Relaxed structures: PtCu5Zn6

Films of PtCu5Zn6 with (001) faces were cut to different thicknesses. Each has the bulk's composition, and bare surfaces. Indices refer to the conventional cell of the ordered crystal (Immm). On the tetragonal axes of the simpler crystal in which Cu and Pt aren't told apart, (001) is of the type {110}. The in-plane lattice was held at the bulk's, and all atoms relaxed.

PtCu5Zn6 (Immm), relaxed in r2SCAN (doubtful: it relaxed to a cell whose proportions differ from the given one's by over 8%):
{"group": "Immm", "cell": {"a": 3.96, "b": 6.506, "c": 11.922}, "sites": [["Cu", "2d", 0, 0.5, 0], ["Cu", "4i", 0, 0, 0.3294], ["Cu", "4j", 0, 0.5, 0.3331], ["Pt", "2a", 0, 0, 0], ["Zn", "4h", 0, 0.239, 0.5], ["Zn", "8l", 0, 0.2556, 0.1684]]}

The (001) surface of PtCu5Zn6 (Immm), 5.7 Å film, relaxed in PBEsol:
12
Lattice="6.9441 0 0 0 3.8097 0 0 0 16.9021" pbc="T T F"
Zn 1.694 1.905 6.461
Zn 5.25 1.905 6.461
Cu 0 0 6.644
Cu 3.472 0 6.605
Zn 1.703 0 8.451
Zn 5.241 0 8.451
Cu 0 1.905 8.451
Pt 3.472 1.905 8.451
Cu 0 0 10.258
Cu 3.472 0 10.297
Zn 1.694 1.905 10.441
Zn 5.25 1.905 10.441

The (001) surface of PtCu5Zn6 (Immm), 5.7 Å film, relaxed in r2SCAN:
12
Lattice="6.5071 0 0 0 3.9597 0 0 0 16.9021" pbc="T T F"
Zn 1.583 1.98 6.405
Zn 4.924 1.98 6.405
Cu 0 0 6.551
Cu 3.254 0 6.574
Zn 1.565 0 8.451
Zn 4.942 0 8.451
Cu 0 1.98 8.451
Pt 3.254 1.98 8.451
Cu 3.254 0 10.328
Cu 0 0 10.351
Zn 1.583 1.98 10.497
Zn 4.924 1.98 10.497

The (001) surface of PtCu5Zn6 (Immm), 11.5 Å film, relaxed in PBEsol:
24
Lattice="6.9441 0 0 0 3.8097 0 0 0 22.6396" pbc="T T F"
Zn 1.697 1.905 6.48
Zn 5.248 1.905 6.48
Cu 0 0 6.638
Cu 3.472 0 6.611
Zn 1.696 0 8.457
Zn 5.248 0 8.457
Cu 0 1.905 8.476
Pt 3.472 1.905 8.463
Cu 0 0 10.369
Cu 3.472 0 10.404
Zn 1.719 1.905 10.387
Zn 5.226 1.905 10.387
Cu 0 1.905 12.235
Zn 1.753 0 12.253
Zn 5.191 0 12.253
Cu 3.472 1.905 12.27
Pt 0 0 14.176
Cu 3.472 0 14.164
Zn 1.776 1.905 14.183
Zn 5.168 1.905 14.183
Cu 0 1.905 16.029
Cu 3.472 1.905 16.002
Zn 1.775 0 16.16
Zn 5.169 0 16.16

The (001) surface of PtCu5Zn6 (Immm), 11.5 Å film, relaxed in r2SCAN:
24
Lattice="6.5071 0 0 0 3.9597 0 0 0 22.6396" pbc="T T F"
Zn 1.567 1.98 6.287
Zn 4.94 1.98 6.287
Cu 0 0 6.416
Cu 3.254 0 6.457
Pt 3.254 1.98 8.336
Zn 1.559 0 8.35
Zn 4.948 0 8.35
Cu 0 1.98 8.358
Cu 0 0 10.349
Cu 3.254 0 10.331
Zn 1.602 1.98 10.359
Zn 4.905 1.98 10.359
Zn 1.652 0 12.28
Zn 4.856 0 12.28
Cu 0 1.98 12.309
Cu 3.254 1.98 12.291
Pt 0 0 14.304
Cu 3.254 0 14.281
Zn 1.695 1.98 14.289
Zn 4.813 1.98 14.289
Cu 0 1.98 16.182
Cu 3.254 1.98 16.223
Zn 1.687 0 16.353
Zn 4.82 0 16.353

The (001) surface of PtCu5Zn6 (Immm), 17.2 Å film, relaxed in PBEsol:
36
Lattice="6.9441 0 0 0 3.8097 0 0 0 28.3772" pbc="T T F"
Zn 1.681 1.905 6.499
Zn 5.263 1.905 6.499
Cu 0 0 6.639
Cu 3.472 0 6.625
Zn 1.696 0 8.463
Zn 5.248 0 8.463
Cu 0 1.905 8.501
Pt 3.472 1.905 8.465
Cu 0 0 10.38
Cu 3.472 0 10.411
Zn 1.725 1.905 10.395
Zn 5.219 1.905 10.395
Cu 0 1.905 12.233
Zn 1.756 0 12.261
Zn 5.188 0 12.261
Cu 3.472 1.905 12.258
Pt 0 0 14.189
Cu 3.472 0 14.189
Zn 1.777 1.905 14.189
Zn 5.167 1.905 14.189
Zn 1.756 0 16.116
Zn 5.188 0 16.116
Cu 0 1.905 16.145
Cu 3.472 1.905 16.119
Cu 0 0 17.997
Cu 3.472 0 17.967
Zn 1.725 1.905 17.982
Zn 5.219 1.905 17.982
Zn 1.696 0 19.914
Zn 5.248 0 19.914
Cu 0 1.905 19.877
Pt 3.472 1.905 19.912
Cu 0 0 21.738
Cu 3.472 0 21.752
Zn 1.681 1.905 21.878
Zn 5.263 1.905 21.878

The (001) surface of PtCu5Zn6 (Immm), 17.2 Å film, relaxed in r2SCAN:
36
Lattice="6.5071 0 0 0 3.9597 0 0 0 28.3772" pbc="T T F"
Zn 1.559 1.98 6.177
Zn 4.948 1.98 6.177
Cu 0 0 6.296
Cu 3.254 0 6.347
Zn 1.558 0 8.241
Zn 4.949 0 8.241
Pt 3.254 1.98 8.213
Cu 0 1.98 8.258
Cu 3.254 0 10.208
Zn 1.605 1.98 10.243
Zn 4.902 1.98 10.243
Cu 0 0 10.252
Zn 1.664 0 12.176
Zn 4.843 0 12.176
Cu 0 1.98 12.198
Cu 3.254 1.98 12.168
Pt 0 0 14.189
Cu 3.254 0 14.189
Zn 1.696 1.98 14.189
Zn 4.811 1.98 14.189
Zn 1.664 0 16.201
Zn 4.843 0 16.201
Cu 0 1.98 16.179
Cu 3.254 1.98 16.209
Cu 0 0 18.125
Zn 1.605 1.98 18.134
Zn 4.902 1.98 18.134
Cu 3.254 0 18.169
Zn 1.558 0 20.136
Zn 4.949 0 20.136
Cu 0 1.98 20.119
Pt 3.254 1.98 20.164
Cu 3.254 0 22.03
Cu 0 0 22.081
Zn 1.559 1.98 22.2
Zn 4.948 1.98 22.2
